Relaxed structures: Ga3ScO6

Biaxial strain was applied to Ga3ScO6 in the (001) plane. Positive strain is tensile. Indices refer to the conventional cell of the ordered crystal (Cm). The atoms and the rest of the lattice relaxed, so that the only stress is the imposed one.

Ga3ScO6 (Cm), -1.2% biaxial strain in the (001) plane, relaxed in PBEsol (VASP):
{"group": "Cm", "cell": {"a": 12.39, "b": 3.072, "c": 5.931, "beta": 103.11}, "sites": [["Ga", "2a", 0.0972, 0, 0.7996], ["Ga", "2a", 0.1555, 0.5, 0.3111], ["Ga", "2a", 0.4093, 0.5, 0.2056], ["O", "2a", 0.0126, 0.5, 0.7522], ["O", "2a", 0.1624, 0, 0.1115], ["O", "2a", 0.1679, 0, 0.5531], ["O", "2a", 0.3241, 0.5, 0.4259], ["O", "2a", 0.3332, 0.5, 0.9017], ["O", "2a", 0.4941, 0, 0.2551], ["Sc", "2a", 0.3438, 0, 0.6841]]}

Ga3ScO6 (Cm), -2.4% biaxial strain in the (001) plane, relaxed in PBEsol (VASP):
{"group": "Cm", "cell": {"a": 12.24, "b": 3.035, "c": 5.985, "beta": 103.14}, "sites": [["Ga", "2a", 0.0945, 0, 0.7997], ["Ga", "2a", 0.3452, 0, 0.6867], ["Ga", "2a", 0.3982, 0.5, 0.1953], ["O", "2a", 0.0076, 0.5, 0.7493], ["O", "2a", 0.1712, 0, 0.1013], ["O", "2a", 0.175, 0, 0.5725], ["O", "2a", 0.3331, 0.5, 0.4484], ["O", "2a", 0.3347, 0.5, 0.8853], ["O", "2a", 0.4854, 0, 0.2436], ["Sc", "2a", 0.1551, 0.5, 0.3177]]}

Ga3ScO6 (Cm), -3.6% biaxial strain in the (001) plane, relaxed in PBEsol (VASP):
{"group": "Cm", "cell": {"a": 12.089, "b": 2.997, "c": 6.049, "beta": 103.37}, "sites": [["Ga", "2a", 0.1079, 0, 0.8108], ["Ga", "2a", 0.1537, 0.5, 0.316], ["Ga", "2a", 0.4003, 0.5, 0.1942], ["O", "2a", 0.0174, 0.5, 0.7621], ["O", "2a", 0.1657, 0, 0.5496], ["O", "2a", 0.1693, 0, 0.1194], ["O", "2a", 0.3226, 0.5, 0.8942], ["O", "2a", 0.3267, 0.5, 0.4302], ["O", "2a", 0.4898, 0, 0.2431], ["Sc", "2a", 0.3467, 0, 0.6804]]}

Ga3ScO6 (Cm), -3.6% biaxial strain in the (001) plane, other dimensions held, relaxed in PBEsol (VASP):
{"group": "Cm", "cell": {"a": 12.089, "b": 2.997, "c": 5.874, "beta": 102.74}, "sites": [["Ga", "2a", 0.1029, 0, 0.8068], ["Ga", "2a", 0.1557, 0.5, 0.3138], ["Ga", "2a", 0.4051, 0.5, 0.1979], ["O", "2a", 0.0141, 0.5, 0.7591], ["O", "2a", 0.166, 0, 0.5491], ["O", "2a", 0.1697, 0, 0.1156], ["O", "2a", 0.3227, 0.5, 0.8987], ["O", "2a", 0.3261, 0.5, 0.4297], ["O", "2a", 0.493, 0, 0.2461], ["Sc", "2a", 0.3447, 0, 0.6831]]}
